Relaxed structures: Sc2Pt3Si2

Films of Sc2Pt3Si2 with (010) faces were cut to different thicknesses. Each has the bulk's composition, and bare surfaces. The in-plane lattice was held at the bulk's, and all atoms relaxed.

Sc2Pt3Si2 (Pbam), relaxed in r2SCAN:
{"group": "Pbam", "cell": {"a": 6.378, "b": 8.687, "c": 4.05}, "sites": [["Pt", "2a", 0, 0, 0], ["Pt", "4h", 0.1911, 0.4121, 0.5], ["Sc", "4g", 0.109, 0.6697, 0], ["Si", "4h", 0.0744, 0.1493, 0.5]]}

The (010) surface of Sc2Pt3Si2 (Pbam), 4.3 Å film, relaxed in r2SCAN:
7
Lattice="4.0504 0 0 0 6.3776 0 0 0 15.938" pbc="T T F"
Si 2.025 2.933 6.564
Sc 0 0.661 6.658
Pt 2.025 5.151 7.468
Pt 0 3.189 7.969
Pt 2.025 1.227 8.47
Sc 0 5.717 9.28
Si 2.025 3.445 9.374

The (010) surface of Sc2Pt3Si2 (Pbam), 4.3 Å film, relaxed in PBEsol:
7
Lattice="4.0269 0 0 0 6.3289 0 0 0 15.938" pbc="T T F"
Si 2.013 2.904 6.539
Sc 0 0.641 6.659
Pt 2.013 5.105 7.484
Pt 0 3.164 7.969
Pt 2.013 1.224 8.454
Sc 0 5.688 9.279
Si 2.013 3.425 9.399

The (010) surface of Sc2Pt3Si2 (Pbam), 8.7 Å film, relaxed in r2SCAN:
14
Lattice="4.0504 0 0 0 6.3776 0 0 0 20.2666" pbc="T T F"
Si 2.025 2.811 6.575
Sc 0 0.648 6.675
Pt 2.025 5.194 7.38
Pt 0 3.157 7.978
Pt 2.025 1.236 8.774
Si 2.025 3.613 9.249
Sc 0 5.664 9.464
Sc 0 2.475 10.802
Si 2.025 0.424 11.018
Pt 2.025 4.425 11.492
Pt 0 6.346 12.288
Pt 2.025 2.005 12.886
Sc 0 3.837 13.591
Si 2.025 5.999 13.691

The (010) surface of Sc2Pt3Si2 (Pbam), 13.0 Å film, relaxed in r2SCAN:
21
Lattice="4.0504 0 0 0 6.3776 0 0 0 24.5953" pbc="T T F"
Si 2.025 2.852 6.574
Sc 0 0.666 6.673
Pt 2.025 5.218 7.377
Pt 0 3.174 7.973
Pt 2.025 1.256 8.767
Si 2.025 3.626 9.245
Sc 0 5.679 9.442
Sc 0 2.504 10.815
Si 2.025 0.482 11.01
Pt 2.025 4.402 11.529
Pt 0 0 12.298
Pt 2.025 1.976 13.066
Si 2.025 5.895 13.585
Sc 0 3.874 13.781
Sc 0 0.699 15.154
Si 2.025 2.751 15.35
Pt 2.025 5.122 15.828
Pt 0 3.203 16.623
Pt 2.025 1.159 17.219
Sc 0 5.712 17.922
Si 2.025 3.526 18.021
